Relaxed structures: Ag3PO4

In Ag3PO4, every P atom was replaced by N, V or Bi. Each began in the structure of Ag3PO4, and the atoms and the lattice relaxed within its symmetry.

Ag3PO4 (P-43m), relaxed in optPBE-vdW (VASP):
{"group": "P-43m", "cell": {"a": 4.921}, "sites": [["Ag", "3c", 0, 0.5, 0.5], ["O", "4e", 0.1833, 0.1833, 0.1833], ["P", "1a", 0, 0, 0]]}

Ag3PO4 (P-43m), relaxed in WC (GPAW):
{"group": "P-43m", "cell": {"a": 4.831}, "sites": [["Ag", "3c", 0, 0.5, 0.5], ["O", "4e", 0.1866, 0.1866, 0.1866], ["P", "1a", 0, 0, 0]]}

Ag3PO4 (P-43m), relaxed in AM05 (SIESTA):
{"group": "P-43m", "cell": {"a": 4.854}, "sites": [["Ag", "3c", 0, 0.5, 0.5], ["O", "4e", 0.1866, 0.1866, 0.1866], ["P", "1a", 0, 0, 0]]}

Ag3NO4 (P-43m), relaxed in PBEsol (VASP):
{"group": "P-43m", "cell": {"a": 4.662}, "sites": [["Ag", "3c", 0, 0.5, 0.5], ["N", "1a", 0, 0, 0], ["O", "4e", 0.1716, 0.1716, 0.1716]]}

Ag3NO4 (P-43m), relaxed in optPBE-vdW (VASP):
{"group": "P-43m", "cell": {"a": 4.775}, "sites": [["Ag", "3c", 0, 0.5, 0.5], ["N", "1a", 0, 0, 0], ["O", "4e", 0.1702, 0.1702, 0.1702]]}

Ag3NO4 (P-43m), relaxed in WC (GPAW):
{"group": "P-43m", "cell": {"a": 4.668}, "sites": [["Ag", "3c", 0, 0.5, 0.5], ["N", "1a", 0, 0, 0], ["O", "4e", 0.1709, 0.1709, 0.1709]]}

Ag3NO4 (P-43m), relaxed in AM05 (SIESTA):
{"group": "P-43m", "cell": {"a": 4.699}, "sites": [["Ag", "3c", 0, 0.5, 0.5], ["N", "1a", 0, 0, 0], ["O", "4e", 0.1715, 0.1715, 0.1715]]}

Ag3VO4 (P-43m), unstable to distortion according to a learned potential, relaxed in r2SCAN (VASP):
{"group": "P-43m", "cell": {"a": 4.956}, "sites": [["Ag", "3c", 0, 0.5, 0.5], ["O", "4e", 0.2013, 0.2013, 0.2013], ["V", "1a", 0, 0, 0]]}

Ag3VO4 (P-43m), unstable to distortion according to a learned potential, relaxed in PBEsol (VASP):
{"group": "P-43m", "cell": {"a": 4.905}, "sites": [["Ag", "3c", 0, 0.5, 0.5], ["O", "4e", 0.2037, 0.2037, 0.2037], ["V", "1a", 0, 0, 0]]}

Ag3VO4 (P-43m), unstable to distortion according to a learned potential, relaxed in optPBE-vdW (VASP):
{"group": "P-43m", "cell": {"a": 5.025}, "sites": [["Ag", "3c", 0, 0.5, 0.5], ["O", "4e", 0.2005, 0.2005, 0.2005], ["V", "1a", 0, 0, 0]]}

Ag3VO4 (P-43m), unstable to distortion according to a learned potential, relaxed in WC (GPAW):
{"group": "P-43m", "cell": {"a": 4.912}, "sites": [["Ag", "3c", 0, 0.5, 0.5], ["O", "4e", 0.2032, 0.2032, 0.2032], ["V", "1a", 0, 0, 0]]}

Ag3VO4 (P-43m), unstable to distortion according to a learned potential, relaxed in AM05 (SIESTA):
{"group": "P-43m", "cell": {"a": 4.947}, "sites": [["Ag", "3c", 0, 0.5, 0.5], ["O", "4e", 0.2021, 0.2021, 0.2021], ["V", "1a", 0, 0, 0]]}

Ag3BiO4 (P-43m), unstable to distortion according to a learned potential, relaxed in PBEsol (VASP):
{"group": "P-43m", "cell": {"a": 5.117}, "sites": [["Ag", "3c", 0, 0.5, 0.5], ["Bi", "1a", 0, 0, 0], ["O", "4e", 0.2349, 0.2349, 0.2349]]}

Ag3BiO4 (P-43m), unstable to distortion according to a learned potential, relaxed in optPBE-vdW (VASP):
{"group": "P-43m", "cell": {"a": 5.24}, "sites": [["Ag", "3c", 0, 0.5, 0.5], ["Bi", "1a", 0, 0, 0], ["O", "4e", 0.2309, 0.2309, 0.2309]]}

Ag3BiO4 (P-43m), unstable to distortion according to a learned potential, relaxed in WC (GPAW):
{"group": "P-43m", "cell": {"a": 5.122}, "sites": [["Ag", "3c", 0, 0.5, 0.5], ["Bi", "1a", 0, 0, 0], ["O", "4e", 0.234, 0.234, 0.234]]}

Ag3BiO4 (P-43m), unstable to distortion according to a learned potential, relaxed in AM05 (SIESTA):
{"group": "P-43m", "cell": {"a": 5.165}, "sites": [["Ag", "3c", 0, 0.5, 0.5], ["Bi", "1a", 0, 0, 0], ["O", "4e", 0.2393, 0.2393, 0.2393]]}

Ag3VO4 (P-43m), held on the lattice of Ag3PO4, relaxed in r2SCAN (VASP):
{"group": "P-43m", "cell": {"a": 4.85}, "sites": [["Ag", "3c", 0, 0.5, 0.5], ["O", "4e", 0.2044, 0.2044, 0.2044], ["V", "1a", 0, 0, 0]]}

Ag3VO4 (P-43m), held on the lattice of Ag3PO4, relaxed in PBEsol (VASP):
{"group": "P-43m", "cell": {"a": 4.817}, "sites": [["Ag", "3c", 0, 0.5, 0.5], ["O", "4e", 0.2063, 0.2063, 0.2063], ["V", "1a", 0, 0, 0]]}

Ag3VO4 (P-43m), held on the lattice of Ag3PO4, relaxed in optPBE-vdW (VASP):
{"group": "P-43m", "cell": {"a": 4.921}, "sites": [["Ag", "3c", 0, 0.5, 0.5], ["O", "4e", 0.2035, 0.2035, 0.2035], ["V", "1a", 0, 0, 0]]}

Ag3VO4 (P-43m), held on the lattice of Ag3PO4, relaxed in WC (GPAW):
{"group": "P-43m", "cell": {"a": 4.831}, "sites": [["Ag", "3c", 0, 0.5, 0.5], ["O", "4e", 0.2055, 0.2055, 0.2055], ["V", "1a", 0, 0, 0]]}

Ag3VO4 (P-43m), held on the lattice of Ag3PO4, relaxed in AM05 (SIESTA):
{"group": "P-43m", "cell": {"a": 4.854}, "sites": [["Ag", "3c", 0, 0.5, 0.5], ["O", "4e", 0.2048, 0.2048, 0.2048], ["V", "1a", 0, 0, 0]]}
